Relaxed structures: Ti3NbMoAl3

In Ti3NbMoAl3, one Al atom in 12 (next to 4 Al, 4 Nb and 4 Ti) was replaced by Ga or Ge. All runs used one cell of 32 atoms, in which the atoms and the lattice relaxed.

Ti3NbMoAl3 (P4mm), relaxed in PBEsol (Quantum ESPRESSO):
{"group": "P4mm", "cell": {"a": 3.825, "c": 8.699}, "sites": [["Al", "1b", 0.5, 0.5, 0.0086], ["Al", "2c", 0, 0.5, 0.7451], ["Mo", "1b", 0.5, 0.5, 0.5014], ["Nb", "1a", 0, 0, 0.9789], ["Ti", "1a", 0, 0, 0.5128], ["Ti", "2c", 0, 0.5, 0.254]]}

Ga substituting for Al (next to 4 Al, 4 Nb and 4 Ti) in Ti3NbMoAl3 (P4mm), 1 in 12, relaxed in r2SCAN (VASP):
{"group": "I4mm", "cell": {"a": 7.695, "c": 17.513}, "sites": [["Al", "2a", 0, 0, 0.7503], ["Al", "4b", 0, 0.5, 0.2471], ["Al", "8d", 0, 0.2493, 0.8783], ["Al", "8d", 0, 0.2502, 0.376], ["Ga", "2a", 0, 0, 0.2375], ["Mo", "2a", 0, 0, 0.4944], ["Mo", "2a", 0, 0, 0.9996], ["Mo", "4b", 0, 0.5, 0.4988], ["Nb", "8c", 0.2499, 0.2499, 0.2605], ["Ti", "8c", 0.2451, 0.2451, 0.4925], ["Ti", "8d", 0, 0.2433, 0.63], ["Ti", "8d", 0, 0.2571, 0.1194]]}

Ga substituting for Al (next to 4 Al, 4 Nb and 4 Ti) in Ti3NbMoAl3 (P4mm), 1 in 12, relaxed in PBEsol (Quantum ESPRESSO):
{"group": "I4mm", "cell": {"a": 7.632, "c": 17.453}, "sites": [["Al", "2a", 0, 0, 0.749], ["Al", "4b", 0, 0.5, 0.246], ["Al", "8d", 0, 0.2495, 0.8786], ["Al", "8d", 0, 0.25, 0.3765], ["Ga", "2a", 0, 0, 0.2371], ["Mo", "2a", 0, 0, 0.0002], ["Mo", "2a", 0, 0, 0.4953], ["Mo", "4b", 0, 0.5, 0.4994], ["Nb", "8c", 0.2497, 0.2497, 0.2605], ["Ti", "8c", 0.2456, 0.2456, 0.4934], ["Ti", "8d", 0, 0.2437, 0.6286], ["Ti", "8d", 0, 0.2564, 0.1193]]}

Ge substituting for Al (next to 4 Al, 4 Nb and 4 Ti) in Ti3NbMoAl3 (P4mm), 1 in 12, relaxed in r2SCAN (VASP):
{"group": "I4mm", "cell": {"a": 7.665, "c": 17.644}, "sites": [["Al", "2a", 0, 0, 0.7492], ["Al", "4b", 0, 0.5, 0.2464], ["Al", "8d", 0, 0.2492, 0.8781], ["Al", "8d", 0, 0.2509, 0.3776], ["Ge", "2a", 0, 0, 0.2295], ["Mo", "2a", 0, 0, 0.4951], ["Mo", "2a", 0, 0, 0.9976], ["Mo", "4b", 0, 0.5, 0.4986], ["Nb", "8c", 0.2467, 0.2467, 0.2612], ["Ti", "8c", 0.2465, 0.2465, 0.4937], ["Ti", "8d", 0, 0.2427, 0.6299], ["Ti", "8d", 0, 0.2564, 0.1193]]}

Ge substituting for Al (next to 4 Al, 4 Nb and 4 Ti) in Ti3NbMoAl3 (P4mm), 1 in 12, relaxed in PBEsol (Quantum ESPRESSO):
{"group": "I4mm", "cell": {"a": 7.605, "c": 17.578}, "sites": [["Al", "2a", 0, 0, 0.7473], ["Al", "4b", 0, 0.5, 0.2451], ["Al", "8d", 0, 0.2496, 0.8782], ["Al", "8d", 0, 0.2502, 0.3783], ["Ge", "2a", 0, 0, 0.2303], ["Mo", "2a", 0, 0, 0.4967], ["Mo", "2a", 0, 0, 0.9979], ["Mo", "4b", 0, 0.5, 0.4991], ["Nb", "8c", 0.2462, 0.2462, 0.2614], ["Ti", "8c", 0.2481, 0.2481, 0.4946], ["Ti", "8d", 0, 0.244, 0.6275], ["Ti", "8d", 0, 0.2546, 0.1199]]}
